Computed properties of Ir3Ni7 (C2/m)

The starting structure is a calculated one from the Alexandria database (agm003291185).

How was it computed?
The geometry is from r2SCAN (our DFT code, 500 eV cutoff) under symmetry constraints. Single-point runs followed with the hybrid HSE06 (our DFT code). Values from PBEsol (our DFT code) and the machine-learned potential SevenNet-l3i5 follow a separate relaxation.

Computing times, on virtual CPUs of a shared AMD EPYC server
Method | k-points | One run
r2SCAN (our DFT code) | 10×10×7 | 1.7 min on 2 CPUs
r2SCAN (VASP) | 10×10×7 | not given
PBEsol (our DFT code) | 10×10×7 | 83 s on 2 CPUs
v2-sregTM (VASP) | 10×10×7 | not given
r2SCAN+rVV10 (our DFT code) | 10×10×7 | 1.9 min on 4 CPUs
HSE06 (our DFT code) | 10×10×7 | 76 s on 16 CPUs
SevenNet-l3i5 | n/a | under 1 s on 1 CPU
One run is the wall time to compute the 10-atom cell from scratch, at fixed geometry with those k-points, plus any analysis of its bands, orbitals and charges, which differs between methods.

The properties listed below are for a state with no moment on Ni. HSE06 tends to make a metal's bands too wide and its moments too large, so a GGA is often nearer to measurement. The density of states is a broadened average over interpolated bands, and can be 20% or more from the value at the Fermi level itself.

Where are the atoms?
The crystal is monoclinic, C2/m (No. 12), with a = 12.965 Å, b = 3.619 Å, c = 5.079 Å, β = 102.3°. Its sites are Ni 2a (0, 0, 0), 4i (0.1991, 0, 0.596), 4i (0.4014, 0, 0.199), 4i (0.5993, 0, 0.304); Ir 2c (0, 0, 1/2), 4i (0.1985, 0, 0.103).

What does the calculation predict?
Property | r2SCAN | HSE06 | PBEsol | SevenNet-l3i5
Formation energy (eV/atom) | 0.073 | n/a | 0.041 | 0.032
Volume per atom (Å³) | 11.64 | n/a | 11.54 | 11.89
Bulk modulus (GPa) | n/a | n/a | 279 | 255
Density of states at E_F (states/eV per atom) | 1.64 | 0.89 | 1.78 | n/a
Shear modulus (GPa) | n/a | n/a | 122 | 97
Debye temperature from elasticity (K) | n/a | n/a | 431 | 388
Highest phonon at Γ (cm⁻¹) | n/a | n/a | 272 | 273

It has no band gap in r2SCAN, and the states at the Fermi level are mainly Ni d and Ir d. It has none in HSE06 either.

What is known of its stability?
At 0 K, PBEsol finds no imaginary vibration at the zone centre. In r2SCAN it is unstable against its elements.